Relaxed structures: Nb3V2CN4

In Nb3V2CN4, one Nb atom in 12 (site 1 of 3) was replaced by Ta or Bi. All runs used one cell of 40 atoms, in which the atoms and the lattice relaxed.

Nb3V2CN4 (P3m1), relaxed in r2SCAN+SOC:
{"group": "P3m1", "cell": {"a": 2.897, "c": 13.892}, "sites": [["C", "1c", "2/3", "1/3", 0.1857], ["N", "1c", "2/3", "1/3", 0.3983], ["N", "1c", "2/3", "1/3", 0.6047], ["N", "1c", "2/3", "1/3", 0.8124], ["N", "1c", "2/3", "1/3", 0.997], ["Nb", "1a", 0, 0, 0.2911], ["Nb", "1a", 0, 0, 0.5004], ["Nb", "1a", 0, 0, 0.7088], ["V", "1a", 0, 0, 0.0947], ["V", "1a", 0, 0, 0.9068]]}

Nb3V2CN4 (P3m1), relaxed in HSE06:
{"group": "P3m1", "cell": {"a": 2.877, "c": 13.799}, "sites": [["C", "1b", "1/3", "2/3", 0.8147], ["N", "1b", "1/3", "2/3", 0.0029], ["N", "1b", "1/3", "2/3", 0.1872], ["N", "1b", "1/3", "2/3", 0.3954], ["N", "1b", "1/3", "2/3", 0.6022], ["Nb", "1c", "2/3", "1/3", 0.2911], ["Nb", "1c", "2/3", "1/3", 0.4996], ["Nb", "1c", "2/3", "1/3", 0.7089], ["V", "1c", "2/3", "1/3", 0.093], ["V", "1c", "2/3", "1/3", 0.9049]]}

Nb3V2CN4 (P3m1), relaxed in HSE12:
{"group": "P3m1", "cell": {"a": 2.872, "c": 13.775}, "sites": [["C", "1b", "1/3", "2/3", 0.185], ["N", "1b", "1/3", "2/3", 0.3976], ["N", "1b", "1/3", "2/3", 0.6047], ["N", "1b", "1/3", "2/3", 0.813], ["N", "1b", "1/3", "2/3", 0.9971], ["Nb", "1c", "2/3", "1/3", 0.2909], ["Nb", "1c", "2/3", "1/3", 0.5004], ["Nb", "1c", "2/3", "1/3", 0.709], ["V", "1c", "2/3", "1/3", 0.0953], ["V", "1c", "2/3", "1/3", 0.9071]]}

Ta substituting for Nb (site 1 of 3) in Nb3V2CN4 (P3m1), 1 in 12, relaxed in r2SCAN:
{"group": "P3m1", "cell": {"a": 5.793, "c": 13.895}, "sites": [["C", "1b", "1/3", "2/3", 0.1857], ["C", "3d", 0.3334, 0.1667, 0.1856], ["N", "1b", "1/3", "2/3", 0.3984], ["N", "1b", "1/3", "2/3", 0.6046], ["N", "1b", "1/3", "2/3", 0.8125], ["N", "1b", "1/3", "2/3", 0.997], ["N", "3d", 0.3307, 0.1653, 0.812], ["N", "3d", 0.331, 0.1655, 0.6051], ["N", "3d", 0.3334, 0.1667, 0.3983], ["N", "3d", 0.3335, 0.1667, 0.997], ["Nb", "1a", 0, 0, 0.291], ["Nb", "1a", 0, 0, 0.5001], ["Nb", "3d", 0, 0.5, 0.2911], ["Nb", "3d", 0, 0.5, 0.5005], ["Nb", "3d", 0.0008, 0.5004, 0.7089], ["Ta", "1a", 0, 0, 0.7088], ["V", "1a", 0, 0, 0.0948], ["V", "1a", 0, 0, 0.9071], ["V", "3d", 0.0004, 0.5002, 0.9068], ["V", "3d", 0.5, 0.0001, 0.0947]]}

Ta substituting for Nb (site 1 of 3) in Nb3V2CN4 (P3m1), 1 in 12, relaxed in PBEsol:
{"group": "P3m1", "cell": {"a": 5.754, "c": 13.82}, "sites": [["C", "1b", "1/3", "2/3", 0.186], ["C", "3d", 0.3334, 0.1667, 0.186], ["N", "1b", "1/3", "2/3", 0.3984], ["N", "1b", "1/3", "2/3", 0.6046], ["N", "1b", "1/3", "2/3", 0.8125], ["N", "1b", "1/3", "2/3", 0.9972], ["N", "3d", 0.3312, 0.1656, 0.8122], ["N", "3d", 0.3315, 0.1657, 0.6049], ["N", "3d", 0.3335, 0.1667, 0.3983], ["N", "3d", 0.3335, 0.1668, 0.9973], ["Nb", "1a", 0, 0, 0.2913], ["Nb", "1a", 0, 0, 0.5001], ["Nb", "3d", 0, 0.5, 0.2914], ["Nb", "3d", 0.0007, 0.5003, 0.7088], ["Nb", "3d", 0.5, 0, 0.5005], ["Ta", "1a", 0, 0, 0.7087], ["V", "1a", 0, 0, 0.0943], ["V", "1a", 0, 0, 0.9069], ["V", "3d", 0.0002, 0.5001, 0.9066], ["V", "3d", 0.5, 0.0001, 0.0942]]}

Ta substituting for Nb (site 1 of 3) in Nb3V2CN4 (P3m1), 1 in 12, relaxed in r2SCAN+SOC:
{"group": "P3m1", "cell": {"a": 5.793, "c": 13.893}, "sites": [["C", "1b", "1/3", "2/3", 0.1857], ["C", "3d", 0.3334, 0.1667, 0.1857], ["N", "1b", "1/3", "2/3", 0.3984], ["N", "1b", "1/3", "2/3", 0.6046], ["N", "1b", "1/3", "2/3", 0.8125], ["N", "1b", "1/3", "2/3", 0.997], ["N", "3d", 0.3306, 0.1653, 0.812], ["N", "3d", 0.331, 0.1655, 0.6051], ["N", "3d", 0.3334, 0.1667, 0.3983], ["N", "3d", 0.3335, 0.1667, 0.997], ["Nb", "1a", 0, 0, 0.291], ["Nb", "1a", 0, 0, 0.5001], ["Nb", "3d", 0, 0.5, 0.2911], ["Nb", "3d", 0, 0.5, 0.5005], ["Nb", "3d", 0.0008, 0.5004, 0.7089], ["Ta", "1a", 0, 0, 0.7088], ["V", "1a", 0, 0, 0.0948], ["V", "1a", 0, 0, 0.9071], ["V", "3d", 0.0004, 0.5002, 0.9068], ["V", "3d", 0.5, 0.0001, 0.0947]]}

Ta substituting for Nb (site 1 of 3) in Nb3V2CN4 (P3m1), 1 in 12, relaxed in HSE06:
{"group": "P3m1", "cell": {"a": 5.754, "c": 13.803}, "sites": [["C", "1b", "1/3", "2/3", 0.1853], ["C", "3d", 0.3334, 0.1667, 0.1853], ["N", "1b", "1/3", "2/3", 0.3978], ["N", "1b", "1/3", "2/3", 0.6045], ["N", "1b", "1/3", "2/3", 0.8129], ["N", "1b", "1/3", "2/3", 0.9971], ["N", "3d", 0.3313, 0.1656, 0.8127], ["N", "3d", 0.3315, 0.1657, 0.6047], ["N", "3d", 0.3334, 0.1667, 0.3977], ["N", "3d", 0.3335, 0.1667, 0.9971], ["Nb", "1a", 0, 0, 0.291], ["Nb", "1a", 0, 0, 0.5], ["Nb", "3d", 0, 0.5, 0.2911], ["Nb", "3d", 0, 0.5, 0.5004], ["Nb", "3d", 0.0008, 0.5004, 0.709], ["Ta", "1a", 0, 0, 0.7089], ["V", "1a", 0, 0, 0.0952], ["V", "1a", 0, 0, 0.9074], ["V", "3d", 0.0003, 0.5002, 0.907], ["V", "3d", 0.5001, 0.0002, 0.0951]]}

Ta substituting for Nb (site 1 of 3) in Nb3V2CN4 (P3m1), 1 in 12, relaxed in HSE12:
{"group": "P3m1", "cell": {"a": 5.745, "c": 13.778}, "sites": [["C", "1b", "1/3", "2/3", 0.1849], ["C", "3d", 0.3335, 0.1668, 0.185], ["N", "1b", "1/3", "2/3", 0.3976], ["N", "1b", "1/3", "2/3", 0.6045], ["N", "1b", "1/3", "2/3", 0.8132], ["N", "1b", "1/3", "2/3", 0.9971], ["N", "3d", 0.3313, 0.1657, 0.8129], ["N", "3d", 0.3315, 0.1658, 0.6048], ["N", "3d", 0.3334, 0.1667, 0.3975], ["N", "3d", 0.3335, 0.1667, 0.9971], ["Nb", "1a", 0, 0, 0.2908], ["Nb", "1a", 0, 0, 0.5], ["Nb", "3d", 0, 0.5, 0.5004], ["Nb", "3d", 0.0008, 0.5004, 0.7091], ["Nb", "3d", 0.5, 0, 0.2909], ["Ta", "1a", 0, 0, 0.709], ["V", "1a", 0, 0, 0.0953], ["V", "1a", 0, 0, 0.9075], ["V", "3d", 0.0003, 0.5002, 0.9071], ["V", "3d", 0.5002, 0.0004, 0.0952]]}

Bi substituting for Nb (site 1 of 3) in Nb3V2CN4 (P3m1), 1 in 12, relaxed in r2SCAN:
{"group": "P3m1", "cell": {"a": 5.824, "c": 14.027}, "sites": [["Bi", "1a", 0, 0, 0.7107], ["C", "1b", "1/3", "2/3", 0.1856], ["C", "3d", 0.3329, 0.1665, 0.1861], ["N", "1b", "1/3", "2/3", 0.3953], ["N", "1b", "1/3", "2/3", 0.606], ["N", "1b", "1/3", "2/3", 0.8097], ["N", "1b", "1/3", "2/3", 0.9985], ["N", "3d", 0.3338, 0.1669, 0.0001], ["N", "3d", 0.3345, 0.1672, 0.3958], ["N", "3d", 0.3512, 0.1756, 0.5946], ["N", "3d", 0.3562, 0.1781, 0.8226], ["Nb", "1a", 0, 0, 0.2902], ["Nb", "1a", 0, 0, 0.4967], ["Nb", "3d", 0.0004, 0.5002, 0.2901], ["Nb", "3d", 0.5004, 0.0007, 0.7081], ["Nb", "3d", 0.5011, 0.0021, 0.4973], ["V", "1a", 0, 0, 0.0965], ["V", "1a", 0, 0, 0.9124], ["V", "3d", 0.0014, 0.5007, 0.0958], ["V", "3d", 0.5024, 0.0048, 0.909]]}

Bi substituting for Nb (site 1 of 3) in Nb3V2CN4 (P3m1), 1 in 12, relaxed in PBEsol:
{"group": "P3m1", "cell": {"a": 5.784, "c": 13.951}, "sites": [["Bi", "1a", 0, 0, 0.7106], ["C", "1b", "1/3", "2/3", 0.186], ["C", "3d", 0.3329, 0.1664, 0.1864], ["N", "1b", "1/3", "2/3", 0.3952], ["N", "1b", "1/3", "2/3", 0.6054], ["N", "1b", "1/3", "2/3", 0.8104], ["N", "1b", "1/3", "2/3", 0.999], ["N", "3d", 0.3334, 0.1667, 0.0003], ["N", "3d", 0.3344, 0.1672, 0.3958], ["N", "3d", 0.352, 0.176, 0.5945], ["N", "3d", 0.3569, 0.1785, 0.8226], ["Nb", "1a", 0, 0, 0.2905], ["Nb", "1a", 0, 0, 0.4969], ["Nb", "3d", 0.0003, 0.5002, 0.2903], ["Nb", "3d", 0.5004, 0.0009, 0.708], ["Nb", "3d", 0.5009, 0.0018, 0.4973], ["V", "1a", 0, 0, 0.0959], ["V", "1a", 0, 0, 0.9118], ["V", "3d", 0.0011, 0.5006, 0.0953], ["V", "3d", 0.502, 0.0041, 0.9089]]}

Bi substituting for Nb (site 1 of 3) in Nb3V2CN4 (P3m1), 1 in 12, relaxed in r2SCAN+SOC:
{"group": "P3m1", "cell": {"a": 5.824, "c": 14.028}, "sites": [["Bi", "1a", 0, 0, 0.7108], ["C", "1b", "1/3", "2/3", 0.1856], ["C", "3d", 0.3329, 0.1665, 0.1861], ["N", "1b", "1/3", "2/3", 0.3953], ["N", "1b", "1/3", "2/3", 0.6061], ["N", "1b", "1/3", "2/3", 0.8096], ["N", "1b", "1/3", "2/3", 0.9985], ["N", "3d", 0.3337, 0.1668, 0.0002], ["N", "3d", 0.3344, 0.1672, 0.3958], ["N", "3d", 0.352, 0.176, 0.5943], ["N", "3d", 0.3571, 0.1785, 0.8228], ["Nb", "1a", 0, 0, 0.2902], ["Nb", "1a", 0, 0, 0.4968], ["Nb", "3d", 0.0004, 0.5002, 0.2901], ["Nb", "3d", 0.5005, 0.0011, 0.7081], ["Nb", "3d", 0.5011, 0.0022, 0.4972], ["V", "1a", 0, 0, 0.0965], ["V", "1a", 0, 0, 0.9124], ["V", "3d", 0.0014, 0.5007, 0.0958], ["V", "3d", 0.5024, 0.0048, 0.9091]]}

Bi substituting for Nb (site 1 of 3) in Nb3V2CN4 (P3m1), 1 in 12, relaxed in HSE12:
{"group": "P3m1", "cell": {"a": 5.774, "c": 13.911}, "sites": [["Bi", "1a", 0, 0, 0.7104], ["C", "1b", "1/3", "2/3", 0.1862], ["C", "3d", 0.3298, 0.1649, 0.1847], ["N", "1b", "1/3", "2/3", 0.3953], ["N", "1b", "1/3", "2/3", 0.6066], ["N", "1b", "1/3", "2/3", 0.8097], ["N", "1b", "1/3", "2/3", 0.9972], ["N", "3d", 0.3327, 0.1663, 0], ["N", "3d", 0.3351, 0.1676, 0.3958], ["N", "3d", 0.3513, 0.1756, 0.5953], ["N", "3d", 0.3558, 0.1779, 0.8226], ["Nb", "1a", 0, 0, 0.2907], ["Nb", "1a", 0, 0, 0.4971], ["Nb", "3d", 0.5001, 0.0002, 0.2904], ["Nb", "3d", 0.5003, 0.0006, 0.7084], ["Nb", "3d", 0.5012, 0.0024, 0.4976], ["V", "1a", 0, 0, 0.0965], ["V", "1a", 0, 0, 0.912], ["V", "3d", 0.0171, 0.5086, 0.0956], ["V", "3d", 0.5032, 0.0064, 0.9092]]}
